Relaxed structures: LaY2Sc3O9

In LaY2Sc3O9, a fraction x of the Y atoms was replaced by Bi. Every composition used one cell of 15 atoms with 2 of these sites, and the atoms and the lattice relaxed.

LaY2Sc3O9 (Cm), relaxed in r2SCAN (VASP):
{"group": "Cm", "cell": {"a": 13.676, "b": 3.385, "c": 8.507, "beta": 99.53}, "sites": [["La", "2a", 0.4625, 0.5, 0.1871], ["O", "2a", 0.0452, 0.5, 0.6812], ["O", "2a", 0.14, 0, 0.2834], ["O", "2a", 0.1584, 0, 0.9772], ["O", "2a", 0.2069, 0, 0.6055], ["O", "2a", 0.3088, 0.5, 0.021], ["O", "2a", 0.3121, 0.5, 0.3491], ["O", "2a", 0.3743, 0.5, 0.7093], ["O", "2a", 0.4784, 0, 0.9766], ["O", "2a", 0.4915, 0, 0.3754], ["Sc", "2a", 0.0279, 0, 0.8192], ["Sc", "2a", 0.1338, 0.5, 0.4993], ["Sc", "2a", 0.1938, 0.5, 0.1455], ["Y", "2a", 0.299, 0, 0.8566], ["Y", "2a", 0.3674, 0, 0.5137]]}

LaYBiSc3O9 (Cm), relaxed in PBEsol (VASP):
{"group": "Cm", "cell": {"a": 13.704, "b": 3.388, "c": 8.542, "beta": 99.46}, "sites": [["Bi", "2a", 0.3636, 0, 0.5095], ["La", "2a", 0.4638, 0.5, 0.1832], ["O", "2a", 0.0509, 0.5, 0.6849], ["O", "2a", 0.1392, 0, 0.2773], ["O", "2a", 0.1591, 0, 0.973], ["O", "2a", 0.2044, 0, 0.6043], ["O", "2a", 0.3055, 0.5, 0.3437], ["O", "2a", 0.3083, 0.5, 0.0251], ["O", "2a", 0.3749, 0.5, 0.7333], ["O", "2a", 0.4859, 0, 0.985], ["O", "2a", 0.4941, 0, 0.3716], ["Sc", "2a", 0.0297, 0, 0.8173], ["Sc", "2a", 0.1331, 0.5, 0.4975], ["Sc", "2a", 0.1882, 0.5, 0.1355], ["Y", "2a", 0.2994, 0, 0.8586]]}

LaBi2Sc3O9 (Cm), relaxed in PBEsol (VASP):
{"group": "Cm", "cell": {"a": 13.886, "b": 3.4, "c": 8.69, "beta": 99.54}, "sites": [["Bi", "2a", 0.2989, 0, 0.8603], ["Bi", "2a", 0.3597, 0, 0.5065], ["La", "2a", 0.465, 0.5, 0.1858], ["O", "2a", 0.0586, 0.5, 0.6922], ["O", "2a", 0.1365, 0, 0.2711], ["O", "2a", 0.1572, 0, 0.9798], ["O", "2a", 0.203, 0, 0.5856], ["O", "2a", 0.3043, 0.5, 0.3415], ["O", "2a", 0.3087, 0.5, 0.0337], ["O", "2a", 0.3819, 0.5, 0.7219], ["O", "2a", 0.4853, 0, 0.9867], ["O", "2a", 0.4927, 0, 0.3733], ["Sc", "2a", 0.0318, 0, 0.8188], ["Sc", "2a", 0.1293, 0.5, 0.5002], ["Sc", "2a", 0.1871, 0.5, 0.1425]]}
